Trigonal Mg6As3Bi from first principles

This crystal was derived from Cd6As3Sb (R-3m; itself made from Cd3As2 by substitution) by replacing Sb by P, then replacing Cd by Mg, then replacing P by Bi.

Method
PBEsol: plane-wave DFT (VASP), gave the structure
PET-OMat-S: machine-learned potential, relaxed for itself
rSCAN: meta-GGA DFT (VASP), at the PBEsol geometry

Computing times, on virtual CPUs of a shared server
Method | k-points | One run
PBEsol (VASP) | 5×5×5 | 90 s on 1 CPU
rSCAN (VASP) | 5×5×5 | 3.3 min on 1 CPU
PET-OMat-S | n/a | under 1 s on 1 CPU
One run is the wall time to compute the 10-atom cell from scratch, at fixed geometry with those k-points, plus any analysis of its bands, orbitals and charges, which differs between methods.

A machine-learned potential finds that this structure, once disturbed, distorts and gains at least 14 meV per atom. The density of states is a broadened average over interpolated bands, and can be 20% or more from the value at the Fermi level itself.

Structure
{"space_group": "R-3m (No. 166, hexagonal axes)", "abc_angstrom": [9.15, 9.15, 10.293], "angles": [90, 90, 120], "sites": [["As", "9d", 0, 0.5, 0.5], ["Mg", "18h", 0.1551, 0.3102, 0.097], ["Bi", "3b", 0, 0, 0.5]]}

Stability
At 0 K, PBEsol finds it unstable, with imaginary vibration at the zone centre (down to 56i cm⁻¹).

Properties
Formation energy (eV/atom): PBEsol gives −0.351, PET-OMat-S gives −0.352
Volume per atom (Å³): PBEsol gives 24.88, PET-OMat-S gives 25.61
Bulk modulus (GPa): PET-OMat-S gives 42
Density of states at E_F (states/eV per atom): PBEsol gives 0.13, rSCAN gives 0.06
Highest phonon at Γ (cm⁻¹): PBEsol gives 330, PET-OMat-S gives 316

It has no band gap in PBEsol, and the states at the Fermi level are mainly Bi p and As p.